Relaxed structures: SrWO4

In SrWO4, every Sr atom was replaced by Ca, Ba or Pb. Each began in the structure of SrWO4, and the atoms and the lattice relaxed within its symmetry.

PbWO4 (I41/a), relaxed in r2SCAN (VASP):
{"group": "I4_1/a", "origin": 2, "cell": {"a": 5.49, "c": 12.02}, "sites": [["O", "16f", 0.1429, 0.0178, 0.7078], ["Pb", "4a", 0, 0.25, 0.125], ["W", "4b", 0, 0.25, 0.625]]}

BaWO4 (I41/a), held on the lattice of SrWO4, relaxed in r2SCAN (VASP):
{"group": "I4_1/a", "origin": 2, "cell": {"a": 5.445, "c": 11.942}, "sites": [["Ba", "4a", 0, 0.25, 0.125], ["O", "16f", 0.1485, 0.0242, 0.7094], ["W", "4b", 0, 0.25, 0.625]]}

BaWO4 (I41/a), held on the lattice of SrWO4, relaxed in PBEsol (Quantum ESPRESSO):
{"group": "I4_1/a", "origin": 2, "cell": {"a": 5.407, "c": 11.818}, "sites": [["Ba", "4a", 0, 0.25, 0.125], ["O", "16f", 0.153, 0.0254, 0.7105], ["W", "4b", 0, 0.25, 0.625]]}
